Relaxed structures: SnO

The crystal structure of SnO was changed from P4/nmm to Pmn21, rocksalt or zinc blende. The composition was held, and the atoms and the lattice relaxed within each structure's symmetry.

SnO (Fm-3m), unstable to distortion according to a learned potential, relaxed in rVV10:
{"group": "Fm-3m", "cell": {"a": 5.146}, "sites": [["O", "4b", 0, 0, 0.5], ["Sn", "4a", 0, 0, 0]]}

SnO (F-43m), unstable to distortion according to a learned potential, relaxed in rVV10:
{"group": "F-43m", "cell": {"a": 5.494}, "sites": [["O", "4d", 0.25, 0.25, 0.75], ["Sn", "4a", 0, 0, 0]]}
